CrPtF6 (P-31c)

This crystal was derived from CoPtF6 (P-31c) by replacing Co by Cr.

The geometry is from r2SCAN (our DFT code, 500 eV cutoff) under symmetry constraints. Single-point runs followed with the hybrid HSE06 (VASP). Values from PBEsol (our DFT code) follow a separate relaxation.

Computing times, on virtual CPUs of a shared Intel Xeon server
Method | k-points | One run
r2SCAN (our DFT code) | 7×7×4 | 2.8 min on 2 CPUs
PBEsol (our DFT code) | 7×7×4 | 2.1 min on 1 CPU
r2SCAN+rVV10 (our DFT code) | 7×7×4 | 1.9 min on 1 CPU
HSE06 (VASP) | 4×4×2 | not given
One run is the wall time to compute the 16-atom cell from scratch, at fixed geometry with those k-points, plus any analysis of its bands, orbitals and charges, which differs between methods.

A machine-learned potential finds that this structure, once disturbed, distorts and gains at least 20 meV per atom. Spin-orbit coupling is left out of the properties listed below, though the crystal holds Pt. Bulk CrPtF6 was computed with parallel spins. At its relaxed geometry under PBEsol, one antiparallel start ends within 15 meV per magnetic atom, so the true order is left open.

Trigonal, P-31c (No. 163), with a = 4.916 Å, c = 9.242 Å
F 12i (0.0186, 0.3503, 0.129)
Cr 2c (1/3, 2/3, 1/4)
Pt 2b (0, 0, 0)

At 0 K, PBEsol finds it unstable, with imaginary vibration at the zone centre (down to 123i cm⁻¹).

Property | Method and value
Band gap (eV) | r2SCAN gives 0.00, HSE06 gives 1.64, PBEsol gives 0.00
Formation energy (eV/atom) | r2SCAN gives −2.144, PBEsol gives −1.797
Spin moment per atom (μB) | r2SCAN gives 0.50, HSE06 gives 0.25, PBEsol gives 0.50
Volume per atom (Å³) | r2SCAN gives 12.09, PBEsol gives 12.09
Highest TO phonon at Γ (cm⁻¹) | PBEsol gives 500

It has no band gap in r2SCAN. The machine-learned potential MACE-MPA-0 disagrees on the volume per atom, giving 12.99 Å³. The hybrid HISS in our DFT code has no result, as its electronic state failed the program's own checks. The hybrid HSE06 in our DFT code has no result, as its electronic state failed the program's own checks.